Relaxed structures: BaPdN

One point defect at a time was put into BaPdN: N vacancy; H interstitial. The perfect cell has 24 atoms. Its lattice was held, and the atoms relaxed.

BaPdN (P42/mmc), relaxed in PBEsol:
{"group": "P4_2/mmc", "cell": {"a": 3.871, "c": 8.135}, "sites": [["Ba", "2e", 0, 0, 0.25], ["N", "2c", 0, 0.5, 0], ["Pd", "2b", 0.5, 0.5, 0]]}

A neutral N vacancy in BaPdN (P42/mmc), 24-atom cell, relaxed in r2SCAN:
{"group": "Immm", "cell": {"a": 7.833, "b": 7.833, "c": 16.441}, "sites": [["Ba", "8m", 0.2446, 0.5, 0.1213], ["Ba", "8m", 0.2495, 0.5, 0.3746], ["N", "2b", 0, 0.5, 0.5], ["N", "2c", 0, 0, 0.5], ["N", "2d", 0, 0.5, 0], ["N", "8k", 0.25, 0.25, 0.25], ["Pd", "4g", 0, 0.2323, 0], ["Pd", "4h", 0, 0.2502, 0.5], ["Pd", "8l", 0, 0.2503, 0.2504]]}

A neutral N vacancy in BaPdN (P42/mmc), 24-atom cell, relaxed in PBEsol:
{"group": "Immm", "cell": {"a": 7.742, "b": 7.742, "c": 16.271}, "sites": [["Ba", "8m", 0.2452, 0.5, 0.1217], ["Ba", "8m", 0.2494, 0, 0.1248], ["N", "2b", 0, 0.5, 0.5], ["N", "2c", 0, 0, 0.5], ["N", "2d", 0, 0.5, 0], ["N", "8k", 0.25, 0.25, 0.25], ["Pd", "4g", 0, 0.2335, 0], ["Pd", "4h", 0, 0.2502, 0.5], ["Pd", "8l", 0, 0.2507, 0.2505]]}

A neutral H interstitial in BaPdN (P42/mmc), 24-atom cell, relaxed in r2SCAN:
{"group": "I-4m2", "cell": {"a": 7.833, "c": 16.441}, "sites": [["Ba", "8g", 0.2492, 0.2492, 0], ["Ba", "8h", 0.2466, 0.2534, 0.75], ["H", "2c", 0, 0.5, 0.25], ["N", "8i", 0, 0.2484, 0.1242], ["N", "8i", 0, 0.2499, 0.6236], ["Pd", "4e", 0, 0, 0.1267], ["Pd", "4e", 0, 0, 0.3763], ["Pd", "4f", 0, 0.5, 0.1364], ["Pd", "4f", 0, 0.5, 0.6229]]}

A neutral H interstitial in BaPdN (P42/mmc), 24-atom cell, relaxed in PBEsol:
{"group": "I-4m2", "cell": {"a": 7.742, "c": 16.271}, "sites": [["Ba", "8g", 0.2493, 0.2493, 0], ["Ba", "8h", 0.2465, 0.2535, 0.75], ["H", "2c", 0, 0.5, 0.25], ["N", "8i", 0, 0.2485, 0.1243], ["N", "8i", 0, 0.2499, 0.6237], ["Pd", "4e", 0, 0, 0.1266], ["Pd", "4e", 0, 0, 0.3762], ["Pd", "4f", 0, 0.5, 0.1356], ["Pd", "4f", 0, 0.5, 0.623]]}
